Relaxed structures: Ir

Biaxial strain was applied to pure Ir in the (0001) plane. Positive strain is tensile. The atoms and the rest of the lattice relaxed, so that the only stress is the imposed one.

Ir (P63/mmc), relaxed in LAK (VASP):
{"group": "P6_3/mmc", "cell": {"a": 2.759, "c": 4.463}, "sites": [["Ir", "2c", "1/3", "2/3", 0.25]]}

Ir (P63/mmc), -2% biaxial strain in the (0001) plane, relaxed in r2SCAN (VASP):
{"group": "P6_3/mmc", "cell": {"a": 2.681, "c": 4.509}, "sites": [["Ir", "2c", "1/3", "2/3", 0.25]]}

Ir (P63/mmc), -2% biaxial strain in the (0001) plane, relaxed in PBEsol (VASP):
{"group": "P6_3/mmc", "cell": {"a": 2.668, "c": 4.485}, "sites": [["Ir", "2c", "1/3", "2/3", 0.25]]}

Ir (P63/mmc), -2% biaxial strain in the (0001) plane, relaxed in LDA (ABINIT):
{"group": "P6_3/mmc", "cell": {"a": 2.65, "c": 4.456}, "sites": [["Ir", "2c", "1/3", "2/3", 0.25]]}

Ir (P63/mmc), -2% biaxial strain in the (0001) plane, relaxed in LAK (VASP):
{"group": "P6_3/mmc", "cell": {"a": 2.703, "c": 4.541}, "sites": [["Ir", "2c", "1/3", "2/3", 0.25]]}

Ir (P63/mmc), -1% biaxial strain in the (0001) plane, relaxed in r2SCAN (VASP):
{"group": "P6_3/mmc", "cell": {"a": 2.708, "c": 4.468}, "sites": [["Ir", "2c", "1/3", "2/3", 0.25]]}

Ir (P63/mmc), -1% biaxial strain in the (0001) plane, relaxed in PBEsol (VASP):
{"group": "P6_3/mmc", "cell": {"a": 2.695, "c": 4.447}, "sites": [["Ir", "2c", "1/3", "2/3", 0.25]]}

Ir (P63/mmc), -1% biaxial strain in the (0001) plane, relaxed in LDA (ABINIT):
{"group": "P6_3/mmc", "cell": {"a": 2.677, "c": 4.418}, "sites": [["Ir", "2c", "1/3", "2/3", 0.25]]}

Ir (P63/mmc), -1% biaxial strain in the (0001) plane, relaxed in LAK (VASP):
{"group": "P6_3/mmc", "cell": {"a": 2.731, "c": 4.501}, "sites": [["Ir", "2c", "1/3", "2/3", 0.25]]}

Ir (P63/mmc), +1% biaxial strain in the (0001) plane, relaxed in r2SCAN (VASP):
{"group": "P6_3/mmc", "cell": {"a": 2.763, "c": 4.397}, "sites": [["Ir", "2c", "1/3", "2/3", 0.25]]}

Ir (P63/mmc), +1% biaxial strain in the (0001) plane, relaxed in PBEsol (VASP):
{"group": "P6_3/mmc", "cell": {"a": 2.749, "c": 4.377}, "sites": [["Ir", "2c", "1/3", "2/3", 0.25]]}

Ir (P63/mmc), +1% biaxial strain in the (0001) plane, relaxed in LDA (ABINIT):
{"group": "P6_3/mmc", "cell": {"a": 2.731, "c": 4.349}, "sites": [["Ir", "2c", "1/3", "2/3", 0.25]]}

Ir (P63/mmc), +1% biaxial strain in the (0001) plane, relaxed in LAK (VASP):
{"group": "P6_3/mmc", "cell": {"a": 2.786, "c": 4.43}, "sites": [["Ir", "2c", "1/3", "2/3", 0.25]]}

Ir (P63/mmc), +2% biaxial strain in the (0001) plane, relaxed in r2SCAN (VASP):
{"group": "P6_3/mmc", "cell": {"a": 2.79, "c": 4.364}, "sites": [["Ir", "2c", "1/3", "2/3", 0.25]]}

Ir (P63/mmc), +2% biaxial strain in the (0001) plane, relaxed in PBEsol (VASP):
{"group": "P6_3/mmc", "cell": {"a": 2.777, "c": 4.345}, "sites": [["Ir", "2c", "1/3", "2/3", 0.25]]}

Ir (P63/mmc), +2% biaxial strain in the (0001) plane, relaxed in LDA (ABINIT):
{"group": "P6_3/mmc", "cell": {"a": 2.758, "c": 4.317}, "sites": [["Ir", "2c", "1/3", "2/3", 0.25]]}

Ir (P63/mmc), +2% biaxial strain in the (0001) plane, relaxed in LAK (VASP):
{"group": "P6_3/mmc", "cell": {"a": 2.814, "c": 4.399}, "sites": [["Ir", "2c", "1/3", "2/3", 0.25]]}

Ir (P63/mmc), +2% biaxial strain in the (0001) plane, other dimensions held, relaxed in r2SCAN (VASP):
{"group": "P6_3/mmc", "cell": {"a": 2.79, "c": 4.43}, "sites": [["Ir", "2c", "1/3", "2/3", 0.25]]}

Ir (P63/mmc), +2% biaxial strain in the (0001) plane, other dimensions held, relaxed in PBEsol (VASP):
{"group": "P6_3/mmc", "cell": {"a": 2.777, "c": 4.41}, "sites": [["Ir", "2c", "1/3", "2/3", 0.25]]}

Ir (P63/mmc), +2% biaxial strain in the (0001) plane, other dimensions held, relaxed in LDA (ABINIT):
{"group": "P6_3/mmc", "cell": {"a": 2.758, "c": 4.382}, "sites": [["Ir", "2c", "1/3", "2/3", 0.25]]}

Ir (P63/mmc), +2% biaxial strain in the (0001) plane, other dimensions held, relaxed in LAK (VASP):
{"group": "P6_3/mmc", "cell": {"a": 2.814, "c": 4.463}, "sites": [["Ir", "2c", "1/3", "2/3", 0.25]]}
